Crystal record: RuPd2Ni3Si3 (Amm2)

The starting structure is that of PdNiSi (P-62m), with 1/3 of the Pd replaced by Ru in one ordered arrangement.

Method
PBEsol: plane-wave DFT (GPAW), gave the structure
SevenNet-l3i5: machine-learned potential, relaxed for itself

Computing times, on virtual CPUs of a shared server
Method | k-points | One run
PBEsol (GPAW) | 9×7×7 | 3.4 min on 8 CPUs
r2SCAN (VASP) | 9×7×7 | not given
SevenNet-l3i5 | n/a | under 1 s on 1 CPU
One run is the wall time to compute the 9-atom cell from scratch, at fixed geometry with those k-points, plus any analysis of its bands, orbitals and charges, which differs between methods.

The density of states is a broadened average over interpolated bands, and can be 20% or more from the value at the Fermi level itself. The properties listed below are for a state with no moment on Ni.

Structure
The crystal is orthorhombic, Amm2 (No. 38), with a = 3.616 Å, b = 10.012 Å, c = 6.076 Å. Its sites are Si 4d (0, 0.1602, 0.496), 2b (1/2, 0, 0.009); Ni 4d (0, 0.1270, 0.123), 2a (0, 0, 0.758); Ru 2b (1/2, 0, 0.405); Pd 4e (1/2, 0.2938, 0.296).

Stability
At 0 K, local-orbital revPBE in the program SIESTA finds no imaginary vibration at the zone centre.

Properties
Property | PBEsol | SevenNet-l3i5
Formation energy (eV/atom) | −0.616 | −0.629
Volume per atom (Å³) | 12.22 | 12.61
Bulk modulus (GPa) | n/a | 200
Density of states at E_F (states/eV per atom) | 0.47 | n/a
Highest phonon at Γ (cm⁻¹) | n/a | 386

It has no band gap in PBEsol, and the states at the Fermi level are mainly Ni d and Ru d.